Relaxed structures: ZrRuP

In ZrRuP, one Ru atom in 9 was replaced by Cu or Au. All runs used one cell of 27 atoms, in which the atoms and the lattice relaxed.

ZrRuP (P31m), relaxed in PBE (VASP):
{"group": "P31m", "cell": {"a": 6.472, "c": 3.812}, "sites": [["P", "1a", 0, 0, 0.9996], ["P", "2b", "1/3", "2/3", 0.5005], ["Ru", "3c", 0, 0.2445, 0.4995], ["Zr", "3c", 0, 0.5845, 0.0003]]}

Cu substituting for Ru in ZrRuP (P31m), 1 in 9, relaxed in PBE (VASP):
27
Lattice="6.4566 0.0205 3.8122 -3.2105 5.6019 3.8122 -3.2441 -5.619 3.8088" pbc="T T T"
P -0.006 -0.011 0.011
Ru 1.611 0.004 1.88
Ru -0.801 1.397 1.88
Ru -0.784 -1.358 2.011
Zr -1.901 -3.292 3.805
Zr 1.335 -2.327 3.825
Zr -2.682 -0.007 3.825
Zr 3.787 -0.013 3.802
P 0.029 0.051 3.812
Zr 1.341 2.323 3.805
Zr -1.905 3.273 3.802
Ru 2.433 -4.214 5.745
P 0.008 -3.77 5.712
P -3.269 -1.878 5.712
P 3.229 -1.856 5.722
Cu -0.806 -1.396 5.711
Ru -4.866 0 5.745
Ru 1.568 -0.027 5.717
Ru -0.808 1.345 5.717
P -3.222 1.868 5.722
P 3.211 1.858 5.708
P 0.003 3.71 5.708
Zr 1.315 -2.314 7.612
Zr -2.662 -0.018 7.612
P 0.042 0.073 7.622
Zr 1.361 2.357 7.623
Ru -0.783 -1.356 9.444

Au substituting for Ru in ZrRuP (P31m), 1 in 9, relaxed in PBE (VASP):
27
Lattice="6.4674 0.0348 3.8421 -3.2036 5.6183 3.8421 -3.2614 -5.6489 3.838" pbc="T T T"
Ru 1.613 -0.006 1.874
Ru -0.812 1.394 1.874
Ru -0.792 -1.372 2.026
Zr -1.927 -3.338 3.806
Zr 1.349 -2.339 3.833
Zr -2.7 -0.001 3.833
P 0.055 0.096 3.777
Zr 3.787 -0.007 3.856
Zr 1.345 2.33 3.85
Zr -1.899 3.276 3.856
Au -0.839 -1.453 5.729
Ru 2.425 -4.214 5.805
P 0.024 -3.873 5.754
P -3.366 -1.916 5.754
P 3.225 -1.858 5.767
Ru -4.862 -0.007 5.805
Ru 1.587 -0.001 5.771
Ru -0.794 1.374 5.771
P -3.221 1.864 5.767
P 3.222 1.891 5.751
P 0.027 3.736 5.751
Zr 1.302 -2.304 7.669
Zr -2.647 -0.024 7.669
P 0.077 0.133 7.747
Zr 1.382 2.394 7.686
P 3.248 5.626 7.697
Ru -0.778 -1.348 9.552
